Relaxed structures: ZrTiN

Films of ZrTiN with (100) faces were cut to different thicknesses. Each has the bulk's composition, and bare surfaces. Indices refer to the conventional cell of the ordered crystal (Pmn21). The in-plane lattice was held at the bulk's, and all atoms relaxed.

ZrTiN (Pmn21), relaxed in PBE (VASP):
{"group": "Pmn2_1", "cell": {"a": 3.176, "b": 5.203, "c": 5.2}, "sites": [["N", "2a", 0, 0.7763, 0.005], ["Ti", "2a", 0, 0.0487, 0.7031], ["Zr", "2a", 0, 0.4512, 0.2918]]}

The (100) surface of ZrTiN (Pmn21), 4.8 Å film, relaxed in PBE (VASP):
9
Lattice="5.2037 0 0 0 5.2001 0 0 0 16.1766" pbc="T T F"
N 1.151 2.652 6.534
Zr 2.741 3.988 6.568
Ti 5.075 1.218 6.743
Zr 2.371 1.478 8.088
Ti 0.271 3.668 8.088
N 4.002 5.139 8.088
Ti 5.075 1.218 9.433
N 1.151 2.652 9.642
Zr 2.741 3.988 9.609

The (100) surface of ZrTiN (Pmn21), 6.4 Å film, relaxed in PBE (VASP):
12
Lattice="5.2037 0 0 0 5.2001 0 0 0 17.7649" pbc="T T F"
Zr 2.717 3.953 6.525
N 1.064 2.727 6.59
Ti 5.06 1.241 6.72
N 3.996 5.138 7.931
Zr 2.346 1.461 8.081
Ti 0.271 3.68 8.221
Ti 4.932 1.08 9.544
Zr 2.857 4.061 9.684
N 1.208 2.538 9.834
Ti 0.144 3.841 11.045
N 4.14 0.127 11.175
Zr 2.487 1.353 11.24

The (100) surface of ZrTiN (Pmn21), 7.9 Å film, relaxed in PBE (VASP):
15
Lattice="5.2037 0 0 0 5.2001 0 0 0 19.3531" pbc="T T F"
Zr 2.755 3.97 6.512
N 1.08 2.737 6.588
Ti 5.055 1.234 6.745
Zr 2.355 1.456 8.049
N 4.026 5.148 7.973
Ti 0.294 3.689 8.189
Ti 4.948 1.093 9.677
N 1.223 2.574 9.677
Zr 2.889 4.066 9.677
Ti 0.294 3.689 11.164
Zr 2.355 1.456 11.304
N 4.026 5.148 11.38
Ti 5.055 1.234 12.608
N 1.08 2.737 12.766
Zr 2.755 3.97 12.842
